Relaxed structures from a DFT study of interstitial As in MgO (Fm-3m)

They can include metastable forms, forms that only their symmetry keeps from distorting, and reference structures, such as a clean host or a free molecule. Many lattices were held, and may come from another functional.

A supercell with the defect (1 As, 32 Mg and 32 O atoms, charge +3), relaxed in r2SCAN:
65
Lattice="0 8.3859 0 -8.3859 0 0 0 0 8.3859" pbc="T T T"
Mg -4.209 0.005 0
O -2.257 0.001 0.003
Mg -8.385 4.18 0
O -0.003 6.133 0.003
Mg -0.926 7.464 0.926
O -2.041 6.349 2.042
O -4.268 0.014 2.104
O -6.306 2.084 2.064
Mg -4.226 2.136 2.107
O -2.088 2.102 2.089
O -8.375 4.122 2.103
Mg -6.254 4.164 2.107
O -4.181 4.209 2.084
Mg -2.099 4.171 2.1
O -6.287 6.302 2.089
Mg -4.218 6.29 2.1
Mg -6.301 0.008 2.186
Mg -8.382 2.089 2.186
O -0.003 0.001 2.257
Mg -2.338 0.17 2.338
Mg -8.22 6.052 2.338
Mg -8.385 0.005 4.21
O -6.287 0.006 4.194
Mg -4.22 0.008 4.22
O -8.384 2.103 4.194
Mg -6.267 2.123 4.183
O -4.182 2.102 4.183
Mg -2.106 2.136 4.227
Mg -8.382 4.17 4.22
O -6.288 4.208 4.183
Mg -4.183 4.207 4.184
O -2.084 4.209 4.182
Mg -6.254 6.284 4.227
O -4.181 6.306 4.182
Mg -2.099 6.291 4.219
O -2.103 0.014 4.269
O -8.375 6.287 4.268
Mg -6.148 0.019 6.149
Mg -8.371 2.242 6.149
O -4.193 0.006 6.288
Mg -2.185 0.008 6.302
O -8.265 0.124 6.278
O -6.277 2.113 6.278
Mg -4.183 2.123 6.267
O -2.063 2.084 6.307
O -8.384 4.197 6.288
Mg -6.267 4.207 6.267
O -4.182 4.208 6.289
Mg -2.106 4.164 6.255
Mg -8.382 6.205 6.302
O -6.306 6.327 6.307
Mg -4.226 6.284 6.255
O -2.088 6.301 6.288
As -8.038 0.352 8.038
Mg -2.337 6.052 8.221
O -6.277 0.125 8.266
O -8.265 2.113 8.266
O -4.193 2.103 8.385
Mg -2.185 2.088 8.383
Mg -6.148 2.242 8.371
O -2.103 4.122 8.376
O -6.287 4.197 8.385
Mg -4.22 4.17 8.383
Mg -6.301 6.205 8.383
O -4.268 6.287 8.376

A supercell with the defect (1 As, 108 Mg and 108 O atoms, charge +3), relaxed in r2SCAN:
217
Lattice="0 12.5789 0 -12.5789 0 0 0 0 12.5789" pbc="T T T"
O -6.298 0 0.001
O -2.275 -0.001 0.002
O -4.223 2.104 0.005
O -6.287 4.201 0
O -8.379 6.293 -0.001
Mg -6.297 6.283 -0.001
O -4.202 6.269 0.001
O -0.001 6.282 0.001
Mg -4.263 8.317 0.001
Mg -0.005 8.3 0.005
O -10.476 8.357 0.005
O -6.311 8.378 0.001
O -0.002 10.305 0.002
Mg -4.28 12.576 0.005
Mg -0.909 11.671 0.909
O -2.032 10.548 2.031
O -8.42 0.006 2.072
Mg -6.32 0.004 2.116
O -4.265 0.009 2.13
O -10.501 2.079 2.058
Mg -8.371 2.109 2.112
O -6.308 2.101 2.1
Mg -4.264 2.14 2.11
O -2.085 2.102 2.086
O -12.574 4.16 2.072
Mg -10.471 4.209 2.112
O -8.39 4.19 2.091
Mg -6.297 4.206 2.104
O -4.194 4.19 2.096
Mg -2.104 4.195 2.104
Mg -12.577 6.26 2.116
O -10.479 6.272 2.1
Mg -8.374 6.283 2.104
O -6.288 6.292 2.097
Mg -4.201 6.279 2.107
O -2.096 6.27 2.096
O -12.571 8.315 2.13
Mg -10.44 8.316 2.109
Mg -2.105 8.338 2.106
O -8.39 8.386 2.096
Mg -6.301 8.379 2.107
O -4.183 8.397 2.091
O -10.479 10.495 2.085
Mg -8.385 10.477 2.104
O -6.31 10.484 2.096
Mg -4.242 10.475 2.105
Mg -10.47 0.006 2.202
Mg -12.574 2.11 2.202
O -0.003 -0.001 2.275
Mg -2.348 0.166 2.348
Mg -12.414 10.232 2.348
Mg -8.377 0.004 4.214
O -6.311 0.001 4.202
Mg -10.469 2.111 4.22
O -8.393 2.097 4.187
Mg -6.3 2.11 4.205
O -4.193 2.094 4.193
O -0.004 2.104 4.223
Mg -12.577 4.203 4.214
O -10.484 4.187 4.187
Mg -8.379 4.201 4.197
O -6.289 4.195 4.191
Mg -4.201 4.203 4.202
O -2.096 4.19 4.195
Mg -10.471 6.28 4.204
O -8.385 6.291 4.191
Mg -6.288 6.292 4.198
O -4.19 6.293 4.191
Mg -2.107 6.279 4.201
O -0.001 6.269 4.202
O -10.486 8.387 4.193
Mg -8.377 8.379 4.201
O -6.288 8.39 4.191
Mg -4.198 8.382 4.199
O -2.091 8.397 4.183
O -8.39 10.485 4.194
Mg -6.301 10.474 4.201
O -4.183 10.489 4.183
Mg -2.105 10.475 4.242
O -10.476 12.576 4.223
Mg -4.263 0 4.263
O -2.13 0.009 4.265
Mg -2.109 2.14 4.264
Mg -0.001 8.317 4.263
O -12.571 10.45 4.265
Mg -10.44 10.471 4.264
Mg -0.005 12.576 4.28
Mg -10.46 0.007 6.29
O -8.379 0.002 6.287
Mg -6.297 0.003 6.297
O -4.202 0.001 6.311
Mg -2.115 0.004 6.32
O -0.001 0 6.298
Mg -12.573 2.12 6.29
O -10.475 2.105 6.285
Mg -8.374 2.11 6.283
O -6.287 2.1 6.287
Mg -4.204 2.11 6.3
O -2.1 2.101 6.308
Mg -10.47 4.206 6.284
O -8.382 4.198 6.284
Mg -6.287 4.203 6.287
O -4.19 4.195 6.29
Mg -2.104 4.206 6.298
O 0.001 4.201 6.287
O -10.48 6.293 6.287
Mg -8.377 6.293 6.287
O -6.286 6.294 6.287
Mg -4.198 6.292 6.288
O -2.097 6.292 6.288
Mg 0.001 6.283 6.297
Mg -10.471 8.376 6.3
O -8.385 8.39 6.289
Mg -6.288 8.383 6.288
O -4.19 8.39 6.288
Mg -2.107 8.379 6.301
O -0.001 8.378 6.311
Mg -12.577 10.464 6.32
O -10.479 10.48 6.308
Mg -8.374 10.476 6.297
O -6.288 10.483 6.288
Mg -4.201 10.474 6.301
O -2.096 10.484 6.311
Mg -12.565 0.015 8.304
O -10.468 0.012 8.349
Mg -8.342 0.006 8.342
O -12.568 2.112 8.349
Mg -10.449 2.131 8.343
Mg -12.574 4.238 8.343
O -6.287 0.002 8.379
Mg -4.214 0.003 8.377
O -2.072 0.006 8.421
O -8.375 2.102 8.376
Mg -6.283 2.11 8.374
O -4.187 2.097 8.393
Mg -2.112 2.109 8.371
O -10.477 4.204 8.376
Mg -8.37 4.21 8.371
O -6.283 4.198 8.382
Mg -4.197 4.201 8.379
O -2.09 4.19 8.391
Mg -10.47 6.297 8.374
O -8.382 6.297 8.382
Mg -6.287 6.293 8.377
O -4.19 6.291 8.385
Mg -2.104 6.283 8.374
O 0.001 6.293 8.379
Mg -12.577 8.366 8.377
O -10.484 8.393 8.393
Mg -8.379 8.383 8.379
O -6.289 8.39 8.385
Mg -4.201 8.379 8.377
O -2.096 8.386 8.39
O -12.574 10.508 8.421
Mg -10.471 10.468 8.371
O -8.391 10.49 8.391
Mg -6.297 10.476 8.374
O -4.194 10.485 8.39
Mg -2.104 10.476 8.385
Mg -10.306 0.017 10.306
Mg -12.564 2.274 10.306
O -12.438 0.142 10.449
Mg -8.342 2.131 10.449
Mg -10.449 4.237 10.449
Mg -2.109 8.316 10.44
Mg -4.264 10.471 10.44
O -8.349 0.012 10.469
Mg -6.29 0.007 10.46
Mg -2.202 0.006 10.471
O -10.46 2.119 10.461
O -6.285 2.104 10.476
Mg -4.22 2.111 10.469
O -2.057 2.079 10.501
O -12.568 4.231 10.469
O -8.375 4.204 10.478
Mg -6.283 4.206 10.47
O -4.187 4.187 10.484
Mg -2.112 4.209 10.472
Mg -12.573 6.29 10.46
O -10.475 6.295 10.476
Mg -8.374 6.297 10.47
O -6.287 6.293 10.48
Mg -4.204 6.28 10.471
O -2.1 6.272 10.479
Mg -10.469 8.36 10.469
O -8.393 8.393 10.484
Mg -6.3 8.376 10.471
O -4.193 8.387 10.486
O -0.004 8.357 10.476
Mg -12.574 10.377 10.47
O -10.501 10.523 10.502
Mg -8.371 10.468 10.472
O -6.308 10.48 10.479
O -2.085 10.495 10.479
O -4.223 12.576 10.476
As -12.204 0.375 12.205
O -10.449 0.142 12.438
O -12.438 2.13 12.438
Mg -2.348 10.232 12.414
Mg -8.304 0.015 12.566
O -8.349 2.112 12.569
Mg -6.289 2.12 12.574
Mg -2.202 2.11 12.574
Mg -10.306 2.274 12.564
O -10.468 4.231 12.568
Mg -8.342 4.238 12.574
Mg -4.214 4.203 12.577
O -2.072 4.159 12.574
Mg -12.565 4.276 12.566
Mg -10.46 6.29 12.574
Mg -2.116 6.26 12.577
O -2.13 8.315 12.571
Mg -8.377 8.366 12.577
Mg -10.47 10.377 12.574
O -8.42 10.508 12.574
Mg -6.32 10.464 12.577
O -4.265 10.45 12.571

A supercell with the defect (1 As, 32 Mg and 32 O atoms, charge +3), relaxed in HSE06 with r2SCAN's correction to the forces for the k-mesh:
65
Lattice="0 8.3936 0 -8.3936 0 0 0 0 8.3936" pbc="T T T"
Mg -4.211 0.004 0
O -2.257 0.002 0.001
O -4.197 2.104 -0.001
O -6.293 4.201 -0.001
Mg 0 4.187 0
O -0.001 6.14 0.002
Mg -0.924 7.473 0.925
O -2.041 6.356 2.042
O -4.272 0.013 2.106
O -6.312 2.086 2.065
Mg -4.231 2.138 2.109
O -2.091 2.102 2.091
O -8.384 4.125 2.106
Mg -6.259 4.167 2.109
O -4.185 4.212 2.087
Mg -2.102 4.174 2.102
O -6.295 6.307 2.091
Mg -4.223 6.296 2.102
Mg -6.307 0.007 2.189
Mg -8.39 2.09 2.189
O -0.001 0.003 2.258
Mg -2.341 0.169 2.342
Mg -8.228 6.057 2.341
O -6.293 0.006 4.198
Mg -4.224 0.007 4.225
Mg 0.001 0.004 4.211
O -8.392 2.104 4.198
Mg -6.272 2.126 4.187
O -4.186 2.103 4.187
Mg -2.109 2.138 4.232
Mg -8.39 4.174 4.225
O -6.294 4.212 4.187
Mg -4.187 4.21 4.188
O -2.086 4.212 4.186
Mg -6.259 6.289 4.232
O -4.185 6.311 4.186
Mg -2.102 6.296 4.224
O -2.105 0.013 4.273
O -8.384 6.293 4.273
Mg -6.151 0.02 6.152
Mg -8.378 2.246 6.152
O -4.197 0.005 6.294
Mg -2.189 0.007 6.308
O -8.268 0.13 6.292
O -6.281 2.117 6.282
Mg -4.187 2.126 6.273
O -2.065 2.086 6.312
O -8.392 4.201 6.294
Mg -6.272 4.211 6.273
O -4.186 4.212 6.295
Mg -2.109 4.167 6.26
Mg -8.39 6.209 6.308
O -6.312 6.333 6.312
Mg -4.231 6.289 6.26
O -2.091 6.307 6.296
As -8.042 0.355 8.043
Mg -2.341 6.057 8.229
O -6.291 0.13 8.268
O -8.268 2.106 8.268
Mg -2.189 2.09 8.391
Mg -6.151 2.247 8.378
O -2.105 4.125 8.385
Mg -4.224 4.174 8.391
Mg -6.307 6.209 8.391
O -4.272 6.293 8.385

A supercell with the defect (1 As, 32 Mg and 32 O atoms, charge +3), relaxed in PBEsol with r2SCAN's correction to the forces for the k-mesh:
65
Lattice="0 8.4158 0 -8.4158 0 0 0 0 8.4158" pbc="T T T"
Mg -0.939 7.481 0.939
O -4.283 0.014 2.109
O -6.328 2.092 2.07
Mg -4.243 2.146 2.114
O -2.097 2.114 2.098
O -8.405 4.137 2.11
Mg -6.274 4.177 2.114
O -4.196 4.224 2.092
Mg -2.107 4.189 2.108
O -6.305 6.323 2.097
Mg -4.231 6.313 2.108
O -2.052 6.367 2.053
Mg -6.32 0.008 2.186
Mg -8.412 2.099 2.186
O -8.413 0.006 2.254
Mg -2.352 0.18 2.353
Mg -8.239 6.068 2.352
Mg -8.414 0.005 4.218
O -6.311 0.006 4.207
Mg -4.237 0.008 4.238
O -8.414 2.108 4.207
Mg -6.291 2.129 4.198
O -4.198 2.109 4.198
Mg -2.113 2.146 4.244
Mg -8.412 4.183 4.238
O -6.311 4.222 4.198
Mg -4.199 4.221 4.2
O -2.091 4.224 4.196
Mg -6.274 6.307 4.244
O -4.196 6.329 4.196
Mg -2.107 6.313 4.232
O -2.109 0.014 4.283
O -8.405 6.311 4.283
Mg -6.173 0.019 6.174
Mg -8.401 2.246 6.174
O -4.206 0.006 6.312
Mg -2.185 0.007 6.321
O -8.304 0.115 6.294
O -6.304 2.116 6.304
Mg -4.197 2.129 6.292
O -2.07 2.092 6.329
O -8.414 4.214 6.312
Mg -6.291 4.223 6.292
O -4.198 4.222 6.312
Mg -2.113 4.177 6.274
Mg -8.412 6.235 6.321
Mg -4.243 6.307 6.274
O -2.097 6.323 6.306
O -6.328 6.35 6.329
As -8.076 0.344 8.077
Mg -2.351 6.068 8.24
O -6.293 0.116 8.305
O -8.304 2.127 8.305
Mg -4.218 0.005 8.415
O -2.253 0.006 8.414
O -4.206 2.108 8.415
Mg -2.185 2.098 8.413
Mg -6.173 2.247 8.402
O -2.109 4.137 8.406
Mg -8.414 4.202 8.415
O -6.311 4.214 8.415
Mg -4.237 4.183 8.413
O -8.413 6.167 8.414
Mg -6.321 6.235 8.413
O -4.282 6.311 8.406
